AgAuCl2 (R-3m)

This crystal was built from AgCuCl2 (R-3m; itself made from AgCl by substitution) by replacing Cu by Au.

Method
We optimised the atoms and lattice with plane-wave PBEsol in VASP, keeping the symmetry. For comparison we relaxed it with the machine-learned potential PET-MAD-S 1.6.

Computing times, on virtual CPUs of a shared server
Method | k-points | One run
PBEsol (VASP) | 9×9×9 | 48 s on 1 CPU
PET-MAD-S 1.6 | n/a | under 1 s on 1 CPU
One run is the wall time to compute the 4-atom cell from scratch, at fixed geometry with those k-points, plus any analysis of its bands, orbitals and charges, which differs between methods.

The cell's proportions changed by 22% as it relaxed. A machine-learned potential finds that this structure, once disturbed, distorts and gains at least 216 meV per atom.

Structure
The crystal is trigonal (R-3m). Its primitive cell in POSCAR format:
AgAuCl2
1.0
1.9949 3.4553 0
-1.9949 3.4553 0
0 -2.3036 5.8242
Cl Au Ag
2 1 1
Direct
0.7495 0.7495 0.2486
0.2505 0.2505 0.7514
0 0 0
0.5 0.5 0.5

Ag has 6 Cl at 2.73 Å; Au has 6 Cl at 2.72 Å.

Properties
Property | PBEsol | PET-MAD-S 1.6
Formation energy (eV/atom) | −0.086 | −0.254
Volume per atom (Å³) | 20.07 | 21.21
Highest TO phonon at Γ (cm⁻¹) | 192 | 192

It has no band gap in PBEsol.

Stability
At 0 K, PBEsol finds it unstable, with imaginary vibration at the zone centre (down to 114i cm⁻¹).